Relaxed structures from a DFT study of C on Si's site in Si3N4 (P63/m); C relaxed off the site

They can include metastable forms, forms that only their symmetry keeps from distorting, and reference structures, such as a clean host or a free molecule. Many lattices were held, and may come from another functional.

A supercell with the defect (1 C, 48 N and 35 Si atoms, charge -2), relaxed in r2SCAN:
84
Lattice="3.8027 -6.5864 5.8111 -7.6053 0 5.8111 -3.8027 -6.5864 -5.8111" pbc="T T T"
N -2.796 -8.73 -2.187
N -2.44 -4.584 -2.169
N -6.263 -6.419 -2.142
Si -3.586 -9.262 -0.73
N -5.183 -8.565 -0.719
N -9.025 -6.786 -0.744
N -1.413 -6.795 -0.736
Si -6.209 -5.424 -0.729
Si -1.603 -5.073 -0.741
N -4.805 -4.418 -0.674
N -1.373 -1.962 -0.71
N -1.031 -10.903 -0.634
N 0.045 -8.883 0.604
N -7.609 -8.762 0.713
N -2.797 -8.748 0.712
Si -6.013 -8.093 0.734
Si -1.335 -7.835 0.686
Si -8.996 -7.721 0.713
N -6.218 -6.369 0.74
N -2.416 -4.631 0.738
N -3.796 -2.213 0.738
Si -2.214 -1.51 0.745
Si -4.005 -3.93 0.75
N -1.35 -6.835 2.139
N -9.091 -6.731 2.133
Si -9.345 -4.989 2.112
N -7.678 -4.374 2.144
Si -2.383 -11.986 2.228
N -3.824 -10.994 2.151
Si -3.569 -9.291 2.167
N -5.155 -8.533 2.176
Si -6.278 -5.401 2.18
Si 1.458 -5.393 2.238
Si -1.558 -5.105 2.164
N -4.844 -4.411 2.199
N 0.022 -4.397 2.191
Si -7.419 -2.665 2.171
Si 0.212 -2.677 2.183
N -1.382 -1.987 2.193
N -1.121 -10.973 2.331
N -7.6 -8.678 3.536
N -6.19 -11.242 3.57
Si -0.256 -10.498 3.613
N -2.792 -8.734 3.623
Si -6.004 -8.055 3.618
Si -1.367 -7.755 3.613
Si -9.001 -7.695 3.59
N -6.198 -6.333 3.642
N -2.429 -4.66 3.612
Si -4.016 -3.94 3.649
N -6.596 -2.182 3.627
N -3.812 -2.226 3.635
Si -2.227 -1.529 3.646
Si -5.182 -1.162 3.623
N 0.015 -8.765 3.659
Si 1.589 -8.072 3.654
N 1.464 -6.34 3.697
Si -7.684 -10.399 3.839
Si -5.39 -11.63 5.04
N -3.786 -10.965 5.065
Si -3.59 -9.25 5.068
N -5.151 -8.504 5.068
N -1.408 -6.802 5.074
Si -6.225 -5.419 5.117
Si -1.582 -5.077 5.073
N -7.612 -4.387 5.092
N -4.818 -4.408 5.117
N 0.001 -4.39 5.079
Si -7.403 -2.673 5.087
Si 1.438 -5.383 5.183
C -7.403 -10.235 5.757
N -6.319 -11.098 6.411
N -2.79 -8.76 6.532
Si -6.016 -8.103 6.525
Si -1.373 -7.761 6.523
N -2.433 -4.626 6.512
N -6.589 -2.176 6.534
N -6.188 -6.369 6.577
N 1.395 -6.392 6.584
Si -4.012 -3.9 6.592
N -5.185 -8.521 7.998
N -1.411 -6.821 7.969
Si -1.587 -5.094 7.951
N -4.773 -4.362 8.061

A supercell with the defect (1 C, 120 N and 89 Si atoms, charge -2), relaxed in r2SCAN:
210
Lattice="0 -13.1728 0 -11.408 -6.5864 0 0 0 -14.5277" pbc="T T T"
N -10.123 -17.706 -13.917
N -11.364 -15.492 -13.924
N -6.587 -15.362 -13.808
Si -9.82 -14.72 -13.837
Si -5.19 -14.336 -13.8
N -10.008 -12.982 -13.811
N -6.256 -11.214 -13.807
Si -7.827 -10.489 -13.805
N -10.397 -8.77 -13.796
N -7.618 -8.772 -13.801
N -2.807 -8.753 -13.806
Si -6.014 -8.108 -13.806
Si -1.335 -7.856 -13.83
Si -9.004 -7.727 -13.808
N -6.209 -6.382 -13.816
N -2.441 -4.644 -13.802
Si -4.021 -3.925 -13.801
N -3.811 -2.211 -13.795
Si -2.225 -1.508 -13.772
N -2.434 -12.981 -13.737
Si -9.35 -18.178 -12.409
N -7.683 -17.567 -12.388
Si -7.421 -15.858 -12.365
N -8.99 -15.129 -12.361
Si -10.033 -12.031 -12.357
N -8.64 -10.993 -12.355
Si -3.579 -9.298 -12.352
N -5.181 -8.563 -12.357
N -9.077 -6.755 -12.376
N -1.357 -6.843 -12.386
Si -6.291 -5.426 -12.368
Si -1.59 -5.119 -12.369
N -4.859 -4.425 -12.36
N -0.01 -4.406 -12.354
N -5.25 -13.392 -12.347
Si -2.411 -11.993 -12.279
Si -5.421 -11.663 -12.35
N -3.856 -10.997 -12.336
Si -11.217 -9.269 -12.345
N -1.393 -1.987 -12.322
N -1.157 -10.971 -12.189
N -10.064 -17.76 -10.89
N -6.599 -15.367 -10.909
Si -9.836 -14.704 -10.904
Si -5.195 -14.343 -10.902
N -9.993 -12.968 -10.899
N -6.261 -11.207 -10.893
Si -7.835 -10.485 -10.903
Si -0.281 -10.509 -10.91
N -10.403 -8.761 -10.896
N -7.629 -8.764 -10.915
N -0.006 -8.78 -10.866
N -2.818 -8.726 -10.893
Si -6.024 -8.104 -10.915
Si -1.381 -7.762 -10.91
Si -9.014 -7.713 -10.922
N -6.227 -6.377 -10.91
N -2.444 -4.662 -10.919
Si -4.029 -3.942 -10.914
N -3.823 -2.229 -10.894
Si -2.239 -1.527 -10.871
N -2.479 -13.007 -10.831
Si -9.219 -18.223 -9.467
N -7.615 -17.563 -9.45
Si -7.404 -15.849 -9.454
Si -10.032 -12.017 -9.453
Si -5.399 -11.653 -9.452
N -5.195 -8.554 -9.453
N -9.033 -6.782 -9.456
N -1.407 -6.795 -9.453
Si -6.24 -5.433 -9.454
Si -1.598 -5.079 -9.459
N -0.008 -4.391 -9.452
N -8.979 -15.133 -9.447
N -5.236 -13.383 -9.449
Si -2.414 -12.011 -9.42
N -8.637 -10.984 -9.444
N -3.812 -10.972 -9.43
N -1.019 -10.995 -9.371
Si -11.209 -9.26 -9.443
Si -3.601 -9.255 -9.45
N -4.825 -4.427 -9.448
N -1.388 -1.981 -9.421
N -10.023 -17.777 -7.988
N -11.404 -15.361 -7.972
N -6.584 -15.353 -8.001
N -3.805 -15.365 -7.99
Si -9.816 -14.689 -7.995
Si -5.188 -14.325 -7.997
N -9.996 -12.96 -7.995
N -6.232 -11.201 -7.992
Si -7.815 -10.494 -7.997
Si -0.208 -10.497 -7.954
N -10.396 -8.755 -7.991
N -7.612 -8.777 -8.002
N -2.792 -8.746 -7.995
Si -6.018 -8.104 -8
Si -8.993 -7.733 -8.007
Si -1.378 -7.741 -8
N -6.199 -6.379 -7.996
N -2.429 -4.615 -8.003
Si -4.013 -3.909 -8.003
Si -2.215 -1.504 -7.97
N -2.398 -12.958 -7.947
Si -9.19 -18.234 -6.549
Si -7.388 -15.844 -6.546
N -8.965 -15.125 -6.544
N -5.211 -13.372 -6.544
Si -10.024 -12.009 -6.545
Si -2.398 -12.002 -6.494
Si -5.382 -11.646 -6.542
N -11.406 -10.967 -6.549
N -8.617 -10.993 -6.541
N -3.793 -10.969 -6.526
N -1.001 -10.984 -6.485
Si -3.585 -9.253 -6.54
Si -11.202 -9.25 -6.535
N -5.176 -8.556 -6.55
N -9.008 -6.791 -6.549
N -1.407 -6.783 -6.548
Si -6.214 -5.426 -6.545
Si -1.589 -5.061 -6.549
N -7.594 -4.388 -6.548
N -4.812 -4.404 -6.543
N -1.375 -1.955 -6.516
N -10.008 -17.782 -5.097
N -11.391 -15.352 -5.097
N -6.568 -15.346 -5.099
N -3.79 -15.349 -5.084
Si -9.805 -14.68 -5.09
Si -5.175 -14.316 -5.087
N -9.994 -12.951 -5.092
N -6.213 -11.201 -5.084
Si -7.798 -10.498 -5.091
N -10.387 -8.755 -5.085
N -7.592 -8.784 -5.105
N -2.78 -8.744 -5.09
Si -6.002 -8.105 -5.093
Si -8.975 -7.748 -5.1
Si -1.368 -7.734 -5.091
N -6.172 -6.379 -5.095
N -2.417 -4.595 -5.097
Si -4 -3.893 -5.093
Si -2.201 -1.484 -5.056
N -2.367 -12.937 -5.029
Si -0.193 -10.49 -5.013
Si -9.166 -18.257 -3.664
N -8.982 -6.81 -3.653
N -1.421 -6.769 -3.651
N -7.575 -4.391 -3.665
Si -7.378 -15.846 -3.645
N -8.946 -15.112 -3.648
N -5.204 -13.371 -3.633
Si -10.02 -11.996 -3.641
Si -2.338 -11.965 -3.557
Si -5.363 -11.643 -3.628
N -11.404 -10.959 -3.642
N -8.613 -10.983 -3.642
N -3.774 -10.969 -3.616
Si -3.574 -9.254 -3.629
Si -11.198 -9.242 -3.625
N -5.172 -8.562 -3.643
Si -6.198 -5.425 -3.643
Si -1.588 -5.054 -3.639
N -4.798 -4.4 -3.639
N -1.368 -1.944 -3.606
N -0.953 -10.951 -3.545
N -11.381 -15.288 -2.264
N -9.962 -17.823 -2.237
N -6.56 -15.357 -2.196
N -3.783 -15.349 -2.176
Si -9.797 -14.655 -2.198
Si -5.172 -14.32 -2.18
N -9.972 -12.931 -2.193
N -6.223 -11.204 -2.181
Si -7.807 -10.498 -2.181
N -10.389 -8.755 -2.171
N -7.6 -8.782 -2.187
N -2.79 -8.731 -2.182
Si -6.006 -8.108 -2.187
Si -8.98 -7.736 -2.182
Si -1.37 -7.73 -2.197
N -6.175 -6.382 -2.196
N -2.418 -4.616 -2.18
Si -3.994 -3.896 -2.181
N -2.351 -12.923 -2.103
Si -2.196 -1.47 -2.144
Si -0.064 -10.419 -1.961
Si -9.188 -18.219 -0.758
N -8.938 -15.107 -0.758
N -7.58 -4.389 -0.751
Si -7.38 -15.848 -0.744
N -5.223 -13.382 -0.724
Si -10.03 -12.014 -0.729
Si -5.386 -11.653 -0.721
N -8.631 -10.986 -0.731
N -3.804 -10.975 -0.712
Si -11.208 -9.261 -0.719
Si -3.585 -9.263 -0.726
N -5.183 -8.561 -0.734
N -9.003 -6.787 -0.735
N -1.4 -6.812 -0.725
Si -6.214 -5.432 -0.741
Si -1.595 -5.096 -0.723
N -4.808 -4.415 -0.739
N -0.008 -4.393 -0.727
N -1.378 -1.966 -0.698
Si -2.37 -11.97 -0.608
N -1.024 -10.925 -0.628
C -11.208 -16.846 -0.045

A supercell with the defect (1 C, 48 N and 35 Si atoms, charge -2), relaxed in HSE06:
84
Lattice="3.7991 -6.5802 5.8041 -7.5982 0 5.8041 -3.7991 -6.5802 -5.8041" pbc="T T T"
N -2.792 -8.719 -2.188
N -2.441 -4.579 -2.17
N -6.258 -6.414 -2.142
Si -3.58 -9.251 -0.733
N -5.177 -8.556 -0.721
N -9.018 -6.775 -0.747
N -1.41 -6.786 -0.739
Si -6.205 -5.418 -0.731
Si -1.603 -5.065 -0.744
N -4.802 -4.412 -0.674
N -1.37 -1.959 -0.712
N -1.022 -10.891 -0.632
N 0.046 -8.88 0.593
N -7.601 -8.751 0.708
N -2.793 -8.736 0.708
Si -6.006 -8.085 0.731
Si -1.33 -7.828 0.68
Si -8.986 -7.71 0.708
N -6.212 -6.362 0.736
N -2.415 -4.626 0.733
Si -4.003 -3.924 0.748
N -3.792 -2.209 0.735
Si -2.211 -1.508 0.741
N -3.822 -10.982 2.145
N -1.346 -6.827 2.131
N -9.083 -6.72 2.126
Si -9.339 -4.979 2.103
N -7.673 -4.368 2.136
Si -2.385 -11.975 2.224
Si -3.563 -9.282 2.161
N -5.148 -8.524 2.17
Si -6.275 -5.396 2.174
Si 1.456 -5.388 2.232
Si -1.556 -5.098 2.157
N -4.842 -4.405 2.193
N 0.023 -4.392 2.185
Si -7.411 -2.661 2.165
Si 0.214 -2.674 2.177
N -1.379 -1.985 2.187
N -1.129 -10.956 2.33
N -7.594 -8.669 3.527
N -6.186 -11.228 3.561
Si -0.259 -10.484 3.608
N -2.789 -8.722 3.616
Si 1.589 -8.063 3.647
Si -5.998 -8.049 3.61
Si -8.991 -7.684 3.581
Si -1.364 -7.744 3.605
N -6.193 -6.327 3.634
N -2.427 -4.654 3.604
Si -4.014 -3.935 3.642
N -6.589 -2.177 3.619
N -3.809 -2.222 3.628
Si -2.225 -1.528 3.639
Si -5.176 -1.158 3.615
N 0.016 -8.753 3.652
N 1.466 -6.332 3.691
Si -7.678 -10.387 3.831
Si -5.387 -11.612 5.03
N -3.783 -10.953 5.055
Si -3.585 -9.239 5.058
N -5.145 -8.495 5.058
N -1.405 -6.792 5.064
Si -6.221 -5.415 5.108
Si -1.578 -5.068 5.063
N -7.605 -4.382 5.082
N -4.815 -4.404 5.108
N 0.005 -4.384 5.069
Si -7.394 -2.669 5.077
Si 1.441 -5.374 5.176
C -7.399 -10.228 5.752
N -6.318 -11.081 6.398
N -2.787 -8.75 6.521
Si -6.012 -8.098 6.512
Si -1.37 -7.75 6.511
N -2.432 -4.618 6.499
N -6.581 -2.172 6.523
N -6.184 -6.365 6.567
N 1.396 -6.384 6.574
Si -4.01 -3.894 6.581
Si -1.587 -5.086 7.937
N -5.18 -8.512 7.985
N -1.411 -6.812 7.956
N -4.769 -4.356 8.048

A supercell with the defect (1 C, 48 N and 35 Si atoms, charge -2), relaxed in PBEsol:
84
Lattice="3.8129 -6.6042 5.8211 -7.6259 0 5.8211 -3.8129 -6.6042 -5.8211" pbc="T T T"
N -2.794 -8.747 -2.194
N -6.281 -6.445 -2.151
N -2.457 -4.587 -2.174
Si -3.583 -9.286 -0.735
N -5.19 -8.596 -0.724
N -9.049 -6.79 -0.748
N -1.41 -6.802 -0.739
Si -6.233 -5.446 -0.735
Si -1.612 -5.075 -0.745
N -4.828 -4.429 -0.68
N -1.369 -1.974 -0.713
N -1.032 -10.926 -0.624
N 0.044 -8.919 0.594
N -7.629 -8.783 0.709
N -2.796 -8.763 0.709
Si -6.023 -8.125 0.733
Si -1.327 -7.85 0.683
Si -9.012 -7.73 0.711
N -6.239 -6.394 0.738
N -2.43 -4.635 0.736
Si -4.028 -3.938 0.75
N -3.807 -2.219 0.737
Si -2.216 -1.525 0.743
N -3.834 -11.024 2.149
N -1.346 -6.843 2.137
N -9.114 -6.734 2.133
Si -9.38 -4.986 2.11
N -7.705 -4.384 2.141
Si -2.393 -12.023 2.229
Si -3.563 -9.32 2.168
N -5.16 -8.565 2.177
Si -6.308 -5.424 2.18
Si 1.456 -5.415 2.241
Si -1.565 -5.108 2.163
N -4.872 -4.423 2.2
N 0.024 -4.409 2.191
Si -7.429 -2.673 2.171
Si 0.225 -2.686 2.183
N -1.378 -2.002 2.194
N -1.133 -10.987 2.316
N -7.622 -8.703 3.535
N -6.215 -11.261 3.57
Si -0.269 -10.519 3.615
N -2.79 -8.751 3.627
Si -6.017 -8.089 3.621
Si -1.363 -7.764 3.616
Si -9.017 -7.703 3.592
N -6.22 -6.359 3.645
N -2.443 -4.665 3.613
N -6.603 -2.184 3.63
N -3.823 -2.231 3.638
Si -2.229 -1.544 3.649
Si -5.188 -1.154 3.626
N 0.016 -8.785 3.664
Si 1.598 -8.099 3.66
N 1.472 -6.361 3.707
Si -4.04 -3.949 3.653
Si -7.718 -10.426 3.838
Si -5.409 -11.643 5.044
N -3.796 -10.994 5.069
Si -3.588 -9.276 5.074
N -5.16 -8.536 5.074
N -1.408 -6.808 5.079
Si -6.251 -5.444 5.125
Si -1.588 -5.077 5.076
N -7.633 -4.399 5.098
N -4.842 -4.422 5.125
N 0.005 -4.4 5.082
Si -7.411 -2.681 5.092
Si 1.442 -5.399 5.196
C -7.437 -10.267 5.778
N -6.351 -11.107 6.415
N -2.788 -8.78 6.541
Si -6.032 -8.138 6.532
Si -1.369 -7.772 6.529
N -2.447 -4.627 6.517
N -6.595 -2.178 6.543
N -6.21 -6.398 6.589
N 1.397 -6.418 6.596
Si -4.035 -3.906 6.6
N -5.194 -8.55 8.01
N -1.413 -6.83 7.979
Si -1.596 -5.097 7.958
N -4.794 -4.371 8.077
